SnMg3Te4 (P4/mmm)

SnMg3Te4 was derived from SnZn3S4 (P4/mmm; itself made from Pb3SnTe4 by substitution) by replacing S by Te, then replacing Zn by Mg.

How was it computed?
We optimised the atoms and lattice with plane-wave r2SCAN in VASP, keeping the symmetry. For comparison we relaxed it with PBE (GPAW) and the machine-learned potential MACE-MPA-0.

Computing times, on virtual CPUs of a shared server
Method | k-points | One run
r2SCAN (VASP) | 9×9×3 | not given
r2SCAN (GPAW) | 9×9×3 | 3.7 min on 6 CPUs
PBE (GPAW) | 9×9×3 | 3.5 min on 2 CPUs
SCAN (GPAW) | 9×9×3 | 4 min on 4 CPUs
HSE03 (VASP) | 5×5×2 | not given
MACE-MPA-0 | n/a | under 1 s on 1 CPU
One run is the wall time to compute the 8-atom cell from scratch, at fixed geometry with those k-points, plus any analysis of its bands, orbitals and charges, which differs between methods.

Where are the atoms?
{"space_group": "P4/mmm (No. 123)", "abc_angstrom": [4.311, 4.311, 12.052], "angles": [90, 90, 90], "sites": [["Te", "2g", 0, 0, 0.2582], ["Te", "1c", 0.5, 0.5, 0], ["Te", "1d", 0.5, 0.5, 0.5], ["Mg", "2h", 0.5, 0.5, 0.2545], ["Mg", "1b", 0, 0, 0.5], ["Sn", "1a", 0, 0, 0]]}

Mg has 6 Te at 2.91 to 3.07 Å; Sn has 6 Te at 3.05 to 3.11 Å.

What does the calculation predict?
Method | Formation energy (eV/atom) | Volume per atom (Å³) | Bulk modulus (GPa)
r2SCAN | −0.773 | 28.00 | n/a
PBE | −0.656 | 28.31 | n/a
MACE-MPA-0 | −0.675 | 28.44 | 39

It has no band gap in r2SCAN.

What is known of its stability?
At 0 K, MACE-MPA-0 finds no imaginary vibration in a supercell of 32 atoms.